Relaxed structures from a DFT study of Hf on Ge's site in Ge (Fd-3m); neutral, Hf relaxed off the site, like an interstitial beside a vacancy

They can include metastable forms, forms that only their symmetry keeps from distorting, and reference structures, such as a clean host or a free molecule. Many lattices were held, and may come from another functional.

A supercell with the defect (63 Ge and 1 Hf atoms), relaxed in r2SCAN:
64
Lattice="0 0 11.3609 0 -11.3609 0 11.3609 0 0" pbc="T T T"
Ge 3.485 -7.877 0.624
Ge 9.173 -2.189 0.615
Ge 6.388 -10.633 0.689
Ge 9.266 -7.812 0.708
Ge 0.729 -4.974 0.689
Ge 6.364 -4.996 0.713
Ge 3.549 -2.096 0.709
Ge 10.814 -9.262 1.965
Ge 2.098 -0.547 1.964
Hf 10.819 -0.541 1.959
Ge 4.952 -9.209 2.097
Ge 2.154 -6.409 2.098
Ge 7.826 -6.397 2.112
Ge 10.644 -3.595 2.136
Ge 4.965 -3.536 2.113
Ge 7.767 -0.717 2.136
Ge 3.548 -10.652 3.514
Ge 0.709 -7.812 3.514
Ge 6.376 -7.799 3.52
Ge 3.563 -4.984 3.52
Ge 9.173 -10.556 3.608
Ge 9.215 -4.983 3.564
Ge 0.804 -2.188 3.606
Ge 6.377 -2.145 3.565
Ge 2.137 -9.224 4.941
Ge 7.745 -9.169 5.035
Ge 4.968 -6.393 4.968
Ge 10.667 -6.396 4.954
Ge 2.191 -3.614 5.034
Ge 7.802 -3.558 4.977
Ge 4.965 -0.694 4.955
Ge 10.644 -0.717 5.013
Ge 6.363 -10.655 6.416
Ge 0.73 -10.632 6.391
Ge 3.547 -7.814 6.387
Ge 9.26 -7.798 6.403
Ge 0.706 -4.996 6.415
Ge 6.385 -4.977 6.395
Ge 3.563 -2.101 6.403
Ge 9.215 -2.145 6.401
Ge 4.947 -9.231 7.833
Ge 10.683 -9.207 7.827
Ge 2.129 -6.413 7.832
Ge 7.812 -6.393 7.812
Ge 4.968 -3.55 7.812
Ge 10.668 -3.535 7.814
Ge 2.154 -0.678 7.827
Ge 7.825 -0.694 7.814
Ge 9.266 -10.651 9.23
Ge 6.392 -7.813 9.233
Ge 3.548 -4.969 9.232
Ge 9.26 -4.983 9.217
Ge 0.71 -2.095 9.231
Ge 6.377 -2.102 9.217
Ge 3.486 -10.566 9.295
Ge 0.796 -7.875 9.294
Ge 7.838 -9.225 10.642
Ge 10.682 -6.408 10.625
Ge 7.746 -3.615 10.589
Ge 2.138 -3.524 10.642
Ge 4.952 -0.68 10.626
Ge 4.946 -6.414 10.652
Ge 10.814 -0.547 10.68
Ge 1.901 -9.461 10.878

A supercell with the defect (215 Ge and 1 Hf atoms), relaxed in r2SCAN:
216
Lattice="0 0 17.0413 0 -17.0413 0 17.0413 0 0" pbc="T T T"
Ge 3.491 -13.556 0.623
Ge 14.839 -2.197 0.624
Ge 6.379 -16.325 0.702
Ge 12.082 -16.317 0.696
Ge 9.231 -13.488 0.7
Ge 14.957 -13.499 0.711
Ge 0.719 -10.668 0.7
Ge 6.385 -10.659 0.697
Ge 12.082 -10.659 0.705
Ge 3.556 -7.815 0.699
Ge 9.226 -7.82 0.707
Ge 14.92 -7.819 0.704
Ge 0.726 -4.962 0.694
Ge 6.39 -4.964 0.705
Ge 12.048 -4.995 0.722
Ge 3.548 -2.092 0.717
Ge 9.225 -2.123 0.706
Ge 16.518 -14.964 1.943
Hf 16.498 -0.574 1.963
Ge 2.094 -0.544 1.973
Ge 4.955 -14.881 2.1
Ge 10.648 -14.91 2.124
Ge 2.159 -12.09 2.101
Ge 7.808 -12.068 2.125
Ge 13.517 -12.077 2.116
Ge 4.973 -9.232 2.125
Ge 10.654 -9.237 2.123
Ge 16.343 -9.239 2.119
Ge 2.131 -6.395 2.122
Ge 7.808 -6.388 2.124
Ge 13.487 -6.408 2.125
Ge 10.636 -3.55 2.126
Ge 4.972 -3.527 2.118
Ge 7.804 -0.698 2.122
Ge 16.308 -3.604 2.152
Ge 13.442 -0.729 2.152
Ge 3.553 -16.332 3.511
Ge 9.225 -16.326 3.544
Ge 0.709 -13.5 3.505
Ge 6.385 -13.491 3.535
Ge 12.062 -13.471 3.527
Ge 3.552 -10.659 3.534
Ge 14.919 -10.65 3.543
Ge 9.229 -10.65 3.542
Ge 0.716 -7.819 3.542
Ge 6.395 -7.815 3.542
Ge 3.574 -4.983 3.523
Ge 6.397 -2.126 3.545
Ge 14.854 -16.24 3.607
Ge 12.068 -7.821 3.551
Ge 9.226 -4.976 3.551
Ge 14.884 -4.998 3.576
Ge 0.795 -2.198 3.623
Ge 12.045 -2.152 3.577
Ge 2.135 -14.906 4.936
Ge 16.346 -12.077 4.944
Ge 7.804 -14.902 4.964
Ge 13.427 -14.854 5.034
Ge 4.97 -12.07 4.962
Ge 10.646 -12.063 4.97
Ge 2.137 -9.238 4.962
Ge 7.81 -9.231 4.968
Ge 13.495 -9.236 4.968
Ge 4.978 -6.396 4.969
Ge 10.647 -6.396 4.969
Ge 16.336 -6.408 4.973
Ge 2.196 -3.619 5.038
Ge 13.474 -3.563 4.988
Ge 7.808 -3.548 4.969
Ge 4.971 -0.697 4.95
Ge 10.632 -0.703 4.976
Ge 16.31 -0.728 5.019
Ge 0.725 -16.317 6.381
Ge 6.388 -16.325 6.384
Ge 12.048 -16.343 6.413
Ge 3.548 -13.495 6.377
Ge 9.228 -13.489 6.386
Ge 14.934 -13.471 6.399
Ge 0.715 -10.659 6.379
Ge 6.389 -10.653 6.385
Ge 12.074 -10.651 6.389
Ge 3.552 -7.816 6.384
Ge 9.229 -7.814 6.39
Ge 14.911 -7.82 6.394
Ge 0.698 -4.995 6.413
Ge 6.392 -4.97 6.389
Ge 12.059 -4.983 6.403
Ge 14.885 -2.152 6.416
Ge 3.572 -2.106 6.402
Ge 9.223 -2.131 6.397
Ge 4.969 -14.904 7.807
Ge 10.64 -14.901 7.822
Ge 16.338 -14.909 7.815
Ge 2.135 -12.072 7.804
Ge 7.809 -12.067 7.81
Ge 13.492 -12.063 7.816
Ge 4.973 -9.23 7.809
Ge 10.651 -9.23 7.811
Ge 16.34 -9.236 7.808
Ge 2.14 -6.402 7.823
Ge 7.81 -6.39 7.812
Ge 13.492 -6.395 7.816
Ge 16.335 -3.55 7.826
Ge 4.978 -3.547 7.817
Ge 10.645 -3.548 7.818
Ge 2.128 -0.701 7.815
Ge 7.805 -0.702 7.812
Ge 13.485 -0.704 7.829
Ge 3.554 -16.322 9.232
Ge 9.226 -16.326 9.237
Ge 14.918 -16.326 9.236
Ge 0.72 -13.488 9.231
Ge 6.391 -13.488 9.229
Ge 12.076 -13.489 9.234
Ge 3.554 -10.651 9.227
Ge 9.232 -10.65 9.23
Ge 14.92 -10.649 9.232
Ge 0.713 -7.819 9.236
Ge 6.391 -7.809 9.23
Ge 12.072 -7.814 9.233
Ge 3.552 -4.965 9.234
Ge 9.226 -4.969 9.235
Ge 14.911 -4.975 9.236
Ge 0.715 -2.125 9.236
Ge 6.391 -2.121 9.236
Ge 12.065 -2.131 9.239
Ge 2.134 -14.904 10.659
Ge 7.806 -14.907 10.656
Ge 13.498 -14.903 10.658
Ge 4.969 -12.069 10.652
Ge 10.652 -12.067 10.652
Ge 16.337 -12.067 10.653
Ge 2.135 -9.233 10.655
Ge 7.811 -9.229 10.651
Ge 13.493 -9.231 10.652
Ge 4.972 -6.386 10.653
Ge 10.65 -6.39 10.652
Ge 16.338 -6.388 10.654
Ge 2.136 -3.541 10.658
Ge 7.807 -3.545 10.655
Ge 13.493 -3.548 10.654
Ge 4.97 -0.701 10.657
Ge 10.65 -0.703 10.658
Ge 16.34 -0.699 10.658
Ge 0.718 -16.325 12.082
Ge 6.385 -16.318 12.077
Ge 12.078 -16.326 12.075
Ge 3.556 -13.486 12.078
Ge 9.233 -13.488 12.071
Ge 14.926 -13.49 12.075
Ge 0.723 -10.658 12.076
Ge 12.077 -10.653 12.072
Ge 6.393 -10.65 12.069
Ge 3.554 -7.808 12.07
Ge 9.232 -7.809 12.071
Ge 14.92 -7.814 12.067
Ge 0.716 -4.965 12.074
Ge 6.387 -4.963 12.074
Ge 12.073 -4.97 12.07
Ge 3.548 -2.114 12.079
Ge 9.225 -2.121 12.072
Ge 14.917 -2.126 12.066
Ge 4.955 -14.918 13.507
Ge 10.656 -14.904 13.494
Ge 16.362 -14.88 13.505
Ge 2.122 -12.084 13.508
Ge 7.81 -12.069 13.493
Ge 13.499 -12.07 13.491
Ge 4.971 -9.228 13.491
Ge 10.653 -9.229 13.489
Ge 16.336 -9.232 13.488
Ge 2.135 -6.383 13.494
Ge 7.809 -6.385 13.489
Ge 13.492 -6.396 13.484
Ge 4.968 -3.538 13.494
Ge 10.645 -3.548 13.484
Ge 16.345 -3.527 13.491
Ge 2.156 -0.677 13.511
Ge 7.805 -0.7 13.492
Ge 13.513 -0.697 13.493
Ge 9.23 -16.321 14.908
Ge 14.953 -16.33 14.909
Ge 6.383 -13.485 14.905
Ge 12.085 -13.494 14.913
Ge 3.559 -10.659 14.903
Ge 9.235 -10.651 14.908
Ge 14.927 -10.658 14.909
Ge 0.721 -7.815 14.906
Ge 6.392 -7.808 14.908
Ge 12.078 -7.816 14.91
Ge 3.548 -4.958 14.915
Ge 9.228 -4.965 14.91
Ge 14.938 -4.983 14.887
Ge 0.705 -2.091 14.914
Ge 6.383 -2.113 14.914
Ge 12.06 -2.106 14.89
Ge 3.49 -16.243 14.972
Ge 0.796 -13.554 14.969
Ge 7.803 -14.904 16.328
Ge 13.526 -14.904 16.326
Ge 4.953 -12.086 16.339
Ge 10.658 -12.071 16.326
Ge 16.36 -12.089 16.301
Ge 2.135 -9.239 16.326
Ge 7.806 -9.234 16.327
Ge 13.5 -9.238 16.325
Ge 4.969 -6.383 16.327
Ge 10.638 -6.402 16.322
Ge 16.339 -6.395 16.331
Ge 13.423 -3.619 16.266
Ge 2.135 -3.513 16.328
Ge 7.804 -3.54 16.326
Ge 4.95 -0.677 16.306
Ge 10.647 -0.7 16.333
Ge 16.491 -0.542 16.368
Ge 1.905 -15.134 16.554

A supercell with the defect (63 Ge and 1 Hf atoms), relaxed in HSE06 with r2SCAN's correction to the forces for the k-mesh:
64
Lattice="0 0 11.3504 0 -11.3504 0 11.3504 0 0" pbc="T T T"
Ge 3.483 -7.869 0.62
Ge 9.167 -2.185 0.605
Ge 6.388 -10.621 0.688
Ge 9.265 -7.807 0.706
Ge 0.731 -4.964 0.688
Ge 6.359 -4.993 0.713
Ge 3.545 -2.087 0.706
Ge 10.819 -9.263 1.95
Ge 2.086 -0.53 1.95
Hf 10.796 -0.557 1.974
Ge 4.95 -9.196 2.094
Ge 2.153 -6.399 2.094
Ge 7.823 -6.389 2.111
Ge 10.634 -3.585 2.135
Ge 4.959 -3.526 2.111
Ge 7.764 -0.715 2.135
Ge 3.545 -10.639 3.504
Ge 0.713 -7.807 3.504
Ge 6.374 -7.79 3.514
Ge 3.563 -4.978 3.514
Ge 9.167 -10.538 3.602
Ge 9.209 -4.976 3.56
Ge 0.814 -2.185 3.602
Ge 6.376 -2.143 3.56
Ge 2.136 -9.212 4.936
Ge 10.658 -6.389 4.946
Ge 4.959 -0.69 4.946
Ge 7.736 -9.157 5.033
Ge 4.965 -6.384 4.962
Ge 2.192 -3.613 5.033
Ge 7.796 -3.553 4.973
Ge 10.634 -0.715 5.005
Ge 0.731 -10.621 6.381
Ge 6.359 -10.647 6.41
Ge 3.547 -7.805 6.379
Ge 9.255 -7.79 6.395
Ge 0.705 -4.993 6.41
Ge 6.381 -4.971 6.388
Ge 3.563 -2.097 6.395
Ge 9.209 -2.143 6.393
Ge 4.943 -9.22 7.827
Ge 10.675 -9.196 7.819
Ge 2.129 -6.406 7.827
Ge 7.807 -6.384 7.804
Ge 4.965 -3.542 7.804
Ge 10.658 -3.526 7.81
Ge 2.153 -0.674 7.819
Ge 7.823 -0.69 7.81
Ge 9.265 -10.639 9.224
Ge 6.39 -7.805 9.222
Ge 3.547 -4.962 9.222
Ge 9.255 -4.978 9.207
Ge 0.713 -2.087 9.224
Ge 6.374 -2.097 9.207
Ge 3.483 -10.553 9.286
Ge 0.799 -7.869 9.286
Ge 7.833 -9.212 10.633
Ge 4.943 -6.406 10.64
Ge 10.675 -6.399 10.616
Ge 7.736 -3.613 10.577
Ge 2.136 -3.515 10.633
Ge 4.95 -0.674 10.616
Ge 10.819 -0.53 10.683
Ge 1.891 -9.458 10.878

A supercell with the defect (63 Ge and 1 Hf atoms), relaxed in PBEsol with r2SCAN's correction to the forces for the k-mesh:
64
Lattice="0 0 11.4023 0 -11.4023 0 11.4023 0 0" pbc="T T T"
Ge 9.229 -2.209 0.565
Ge 6.432 -10.669 0.71
Ge 3.52 -7.85 0.667
Ge 9.399 -7.899 0.697
Ge 0.739 -4.984 0.689
Ge 6.408 -5.037 0.732
Ge 3.543 -2.098 0.75
Ge 11.199 -9.403 1.63
Ge 2.057 -0.509 1.977
Ge 4.975 -9.241 2.114
Ge 7.911 -6.466 2.101
Ge 2.173 -6.387 2.137
Ge 10.685 -3.606 2.142
Ge 5 -3.544 2.134
Hf 10.768 -0.621 2.061
Ge 7.835 -0.715 2.155
Ge 0.73 -7.9 3.43
Ge 3.561 -10.693 3.529
Ge 9.287 -10.47 3.545
Ge 6.419 -7.831 3.53
Ge 3.608 -4.992 3.555
Ge 9.259 -5.013 3.569
Ge 0.861 -2.212 3.598
Ge 6.422 -2.149 3.574
Ge 10.727 -6.467 4.918
Ge 2.136 -9.255 4.95
Ge 4.998 -6.432 5.001
Ge 7.835 -3.582 4.993
Ge 4.984 -0.705 4.972
Ge 10.675 -0.718 4.995
Ge 7.766 -9.22 5.064
Ge 2.215 -3.64 5.078
Ge 0.717 -10.673 6.398
Ge 3.553 -7.856 6.415
Ge 9.298 -7.83 6.411
Ge 0.694 -5.038 6.421
Ge 6.406 -4.992 6.422
Ge 9.253 -2.15 6.406
Ge 3.567 -2.09 6.447
Ge 6.356 -10.702 6.474
Ge 7.828 -6.43 7.83
Ge 4.982 -3.557 7.846
Ge 10.694 -3.546 7.828
Ge 7.857 -0.705 7.846
Ge 4.898 -9.273 7.929
Ge 10.714 -9.243 7.852
Ge 2.142 -6.428 7.853
Ge 2.12 -0.675 7.88
Ge 9.275 -4.993 9.222
Ge 9.3 -10.692 9.269
Ge 0.758 -7.852 9.308
Ge 6.412 -7.855 9.273
Ge 3.556 -4.977 9.271
Ge 0.676 -2.1 9.286
Ge 6.381 -2.09 9.261
Ge 3.398 -10.604 9.432
Ge 7.752 -3.639 10.614
Ge 7.878 -9.252 10.691
Ge 4.975 -6.426 10.685
Ge 10.693 -6.388 10.657
Ge 2.141 -3.52 10.688
Ge 4.951 -0.673 10.71
Ge 10.855 -0.508 10.772
Ge 1.805 -9.324 11.023

A supercell with the defect (63 Ge and 1 Hf atoms), relaxed in PBEsol with r2SCAN's correction to the forces for the k-mesh:
64
Lattice="0 0 11.4023 0 -11.4023 0 11.4023 0 0" pbc="T T T"
Ge 3.483 -7.921 0.626
Ge 9.225 -2.179 0.569
Ge 6.423 -10.67 0.691
Ge 9.328 -7.857 0.715
Ge 0.734 -4.981 0.691
Ge 6.378 -5.026 0.726
Ge 3.547 -2.076 0.715
Ge 10.93 -9.352 1.898
Ge 2.048 -0.471 1.898
Hf 10.787 -0.617 2.041
Ge 4.973 -9.241 2.104
Ge 2.16 -6.427 2.104
Ge 7.871 -6.424 2.12
Ge 10.684 -3.588 2.143
Ge 4.976 -3.529 2.12
Ge 7.813 -0.716 2.143
Ge 3.547 -10.694 3.5
Ge 0.71 -7.857 3.5
Ge 6.404 -7.823 3.527
Ge 3.581 -5 3.527
Ge 9.225 -10.547 3.603
Ge 9.256 -4.992 3.571
Ge 0.857 -2.179 3.603
Ge 6.412 -2.148 3.571
Ge 2.145 -9.255 4.949
Ge 4.987 -6.414 4.987
Ge 10.708 -6.424 4.957
Ge 7.832 -3.569 4.996
Ge 4.976 -0.692 4.957
Ge 10.684 -0.716 5.015
Ge 7.76 -9.195 5.067
Ge 2.205 -3.64 5.067
Ge 0.734 -10.67 6.404
Ge 6.378 -10.705 6.449
Ge 3.559 -7.845 6.405
Ge 9.301 -7.823 6.424
Ge 0.699 -5.026 6.449
Ge 6.41 -4.994 6.418
Ge 3.581 -2.104 6.424
Ge 9.256 -2.148 6.416
Ge 7.841 -6.414 7.841
Ge 4.987 -3.56 7.841
Ge 4.954 -9.26 7.874
Ge 10.724 -9.241 7.854
Ge 2.141 -6.447 7.874
Ge 10.708 -3.529 7.851
Ge 2.16 -0.677 7.854
Ge 7.871 -0.692 7.851
Ge 9.301 -5 9.246
Ge 6.404 -2.104 9.246
Ge 9.328 -10.694 9.28
Ge 3.483 -10.605 9.345
Ge 0.799 -7.921 9.345
Ge 6.422 -7.845 9.269
Ge 3.559 -4.982 9.269
Ge 0.71 -2.076 9.28
Ge 7.76 -3.64 10.622
Ge 7.878 -9.255 10.682
Ge 4.954 -6.447 10.687
Ge 10.724 -6.427 10.668
Ge 2.145 -3.522 10.682
Ge 4.973 -0.677 10.668
Ge 10.93 -0.471 10.779
Ge 1.86 -9.54 10.967
